Rb2VGe3O9 (P63/m)

The starting structure is that of Rb2SnSi3O9 (P63/m), with Sn replaced by V, and Si replaced by Ge.

Method
VASP relaxed the atoms and the lattice in PBE+U, with PBE PAW potentials (O, V_pv, Ge_d, Rb_sv), a 520 eV cutoff, Gaussian smearing of 0.05 eV, U = 3.25 eV on V d and 4×4×2 k-points along the computed cell's own vectors. r2SCAN was run once at that geometry, with no U, from the same starting spins. The spins are collinear and spin–orbit coupling is left out, so no moment has an orbital part. An atom's moment is the part within a sphere round it, so the atoms' moments needn't add up to the cell's. In a test, such moments on V to Ni lay typically 0.2 to 0.4 μB from measured ordered moments. In a test, a search of spin orders like the one below ended with antiparallel spins for three in four known antiferromagnets, and with parallel ones for seven in eight ferromagnets.

Computing times, on virtual CPUs of a shared Intel Xeon server
Method | k-points | Work | Runs | Total CPU time
PBE+U (VASP) | 4×4×2 | 1 cell of 30 atoms, relaxed | 5 | 2.3 h
r2SCAN (VASP) | 4×4×2 | 1 cell of 30 atoms, fixed geometry | 1 | 52 min
A total includes any relaxation, mostly from another method's geometry, and further runs for band edges, spin states, other properties or references, whose cells and meshes can differ.

The PBE+U formation energy is against the pure elements, each relaxed by the same method but with no U on V. It includes the fitted corrections of Wang et al. (2021) that the Materials Project uses: −0.687 eV for each O and −1.700 eV for each V. In a test on known compounds, such values lay typically 0.05 eV per atom from measured enthalpies, and over 0.18 in one case of ten. It doesn't show whether the crystal is stable against other compounds.

Structure
The crystal is hexagonal (P63/m). Its 30-atom cell in JSON:
{"lattice_angstrom": [[7.1319, 0.0, 0.0], [-3.566, 6.1764, 0.0], [0.0, 0.0, 10.4449]], "species": ["O", "O", "O", "O", "O", "O", "O", "O", "O", "O", "O", "O", "O", "O", "O", "O", "O", "O", "V", "V", "Ge", "Ge", "Ge", "Ge", "Ge", "Ge", "Rb", "Rb", "Rb", "Rb"], "fractional": [[0.2184, 0.9795, 0.896], [0.2389, 0.2184, 0.396], [0.9795, 0.7611, 0.396], [0.0205, 0.2389, 0.896], [0.7611, 0.7816, 0.896], [0.7816, 0.0205, 0.396], [0.7816, 0.0205, 0.104], [0.7611, 0.7816, 0.604], [0.0205, 0.2389, 0.604], [0.9795, 0.7611, 0.104], [0.2389, 0.2184, 0.104], [0.2184, 0.9795, 0.604], [0.0636, 0.5791, 0.75], [0.4845, 0.0636, 0.25], [0.5791, 0.5155, 0.25], [0.4209, 0.4845, 0.75], [0.5155, 0.9364, 0.75], [0.9364, 0.4209, 0.25], [0.0, 0.0, 0.5], [0.0, 0.0, 0.0], [0.767, 0.1322, 0.25], [0.6349, 0.767, 0.75], [0.1322, 0.3651, 0.75], [0.8678, 0.6349, 0.25], [0.3651, 0.233, 0.25], [0.233, 0.8678, 0.75], [0.6667, 0.3333, 0.5577], [0.3333, 0.6667, 0.0577], [0.6667, 0.3333, 0.9423], [0.3333, 0.6667, 0.4423]]}

Spin moments in μB, in the same order of atoms:
PBE+U: 0.01 −0.01 −0.01 0.01 0.01 −0.01 0.01 −0.01 −0.01 0.01 0.01 −0.01 0.00 0.00 0.00 0.00 0.00 0.00 1.00 −1.00 0.00 0.00 0.00 0.00 0.00 0.00 0.00 0.00 0.00 0.00
r2SCAN: 0.01 −0.01 −0.01 0.01 0.01 −0.01 0.01 −0.01 −0.01 0.01 0.01 −0.01 0.00 0.00 0.00 0.00 0.00 0.00 0.98 −0.98 0.00 0.00 0.00 0.00 0.00 0.00 0.00 0.00 0.00 0.00

Results
Net spin moment of the 30-atom cell: PBE+U gives 0.00 μB, r2SCAN gives 0.00 μB
Formation energy: PBE+U gives −2.223 eV/atom
Volume: PBE+U gives 15.34 Å³ per atom

In PBE+U the state given has antiparallel spins that cancel, and a gap at the computed k-points. Its spins started with sizes of 3 μB on V. The crystal was first relaxed from a start with parallel spins, and one other pattern of signs was then tried at that geometry. That lay 6 meV per atom of V below the first state, so it was relaxed in its turn and is the one given. The first had parallel spins, with a net moment of 2.00 μB for this cell. So small a difference leaves the true order open. The relaxation kept the symmetry of the atoms and their starting spins. Any distortions of under 0.02 Å were then averaged out.